Relaxed structures: NbN

Films of NbN with (10-10) faces were cut to different thicknesses. Each has the bulk's composition, and bare surfaces. The in-plane lattice was held at the bulk's, and all atoms relaxed.

The (10-10) surface of NbN (P63/mmc), 12.9 Å film, relaxed in PBE:
20
Lattice="2.9831 0 0 0 5.5696 0 0 0 25.056" pbc="T T F"
Nb 0 1.392 6.696
N 1.492 0.016 7.361
N 1.492 2.768 7.361
Nb 0 4.177 8.148
Nb 1.492 1.392 9.143
N 0 2.794 9.94
N 0 5.56 9.94
Nb 1.492 4.177 10.769
Nb 0 1.392 11.702
N 1.492 0 12.528
N 1.492 2.785 12.528
Nb 0 4.177 13.354
Nb 1.492 1.392 14.287
N 0 0.009 15.116
N 0 2.775 15.116
Nb 1.492 4.177 15.913
Nb 0 1.392 16.908
N 1.492 2.801 17.695
N 1.492 5.553 17.695
Nb 0 4.177 18.36
